Relaxed structures: Ga3B5N7As

The amount of Be in Ga3B5N7As was varied, by putting it in place of one B atom (site 3 of 5) in cells of 64 and 16 atoms. In each cell the atoms and the lattice relaxed.

Ga3B5N7As (R3m), relaxed in rVV10:
{"group": "R3m", "cell": {"a": 2.78, "c": 66.715}, "sites": [["As", "3a", 0, 0, 0.2373], ["B", "3a", 0, 0, 0.1143], ["B", "3a", 0, 0, 0.2698], ["B", "3a", 0, 0, 0.4789], ["B", "3a", 0, 0, 0.6342], ["B", "3a", 0, 0, 0.7498], ["Ga", "3a", 0, 0, 0.0047], ["Ga", "3a", 0, 0, 0.3803], ["Ga", "3a", 0, 0, 0.8502], ["N", "3a", 0, 0, 0.091], ["N", "3a", 0, 0, 0.3516], ["N", "3a", 0, 0, 0.4555], ["N", "3a", 0, 0, 0.6107], ["N", "3a", 0, 0, 0.727], ["N", "3a", 0, 0, 0.8197], ["N", "3a", 0, 0, 0.9751]]}

Ga3B5N7As (R3m), relaxed in HSE06+D3(BJ):
{"group": "R3m", "cell": {"a": 2.718, "c": 64.536}, "sites": [["As", "3a", 0, 0, 0.7647], ["B", "3a", 0, 0, 0.2496], ["B", "3a", 0, 0, 0.367], ["B", "3a", 0, 0, 0.5195], ["B", "3a", 0, 0, 0.7319], ["B", "3a", 0, 0, 0.8846], ["Ga", "3a", 0, 0, 0.148], ["Ga", "3a", 0, 0, 0.6198], ["Ga", "3a", 0, 0, 0.9961], ["N", "3a", 0, 0, 0.026], ["N", "3a", 0, 0, 0.1785], ["N", "3a", 0, 0, 0.2729], ["N", "3a", 0, 0, 0.3909], ["N", "3a", 0, 0, 0.5433], ["N", "3a", 0, 0, 0.6489], ["N", "3a", 0, 0, 0.9083]]}

Be substituting for B (site 3 of 5) in Ga3B5N7As (R3m), 20% Be, relaxed in r2SCAN+D3(BJ):
16
Lattice="-2.7809 0 0 1.3904 -2.4083 0 1.3904 0.8028 20.9208" pbc="T T T"
Ga -0.012 -0.097 0.197
N -1.402 -0.9 1.055
Ga -1.402 -0.9 2.951
N -0.012 -1.702 3.794
B -0.012 -1.702 5.32
N -0.012 -0.097 5.826
B -0.012 -0.097 7.384
N -1.402 -0.9 7.876
Be -1.402 -0.9 9.507
N -0.012 -1.702 10.312
Ga -0.012 -0.097 11.562
As -0.012 -0.097 14.493
B -0.012 -0.097 16.629
N 1.379 -0.9 17.123
B 1.379 -0.9 18.675
N -1.402 0.706 19.169

Be substituting for B (site 3 of 5) in Ga3B5N7As (R3m), 20% Be, relaxed in rVV10:
16
Lattice="-2.8229 0 0 1.4114 -2.4447 0 1.4114 0.8149 21.6609" pbc="T T T"
Ga -0.012 -0.098 0.263
N -1.423 -0.913 1.139
Ga -1.423 -0.913 3.063
N -0.012 -1.728 3.928
B -0.012 -1.728 5.462
N -0.012 -0.098 5.976
B -0.012 -0.098 7.554
N -1.423 -0.913 8.041
Be -1.423 -0.913 9.713
N -0.012 -1.728 10.462
Ga -0.012 -0.098 11.805
As -0.012 -0.098 15.207
B -0.012 -0.098 17.372
N 1.399 -0.913 17.879
B 1.399 -0.913 19.439
N -1.423 0.717 19.943

Be substituting for B (site 3 of 5) in Ga3B5N7As (R3m), 20% Be, relaxed in HSE06+D3(BJ):
16
Lattice="-2.7646 0 0 1.3823 -2.3942 0 1.3823 0.7981 20.6198" pbc="T T T"
Ga -0.012 -0.096 0.168
N -1.394 -0.894 1.022
Ga -1.394 -0.894 2.918
N -0.012 -1.692 3.755
B -0.012 -1.692 5.273
N -0.012 -0.096 5.772
B -0.012 -0.096 7.316
N -1.394 -0.894 7.808
Be -1.394 -0.894 9.416
N -0.012 -1.692 10.245
Ga -0.012 -0.096 11.461
As -0.012 -0.096 14.202
B -0.012 -0.096 16.328
N 1.371 -0.894 16.807
B 1.371 -0.894 18.358
N -1.394 0.702 18.841
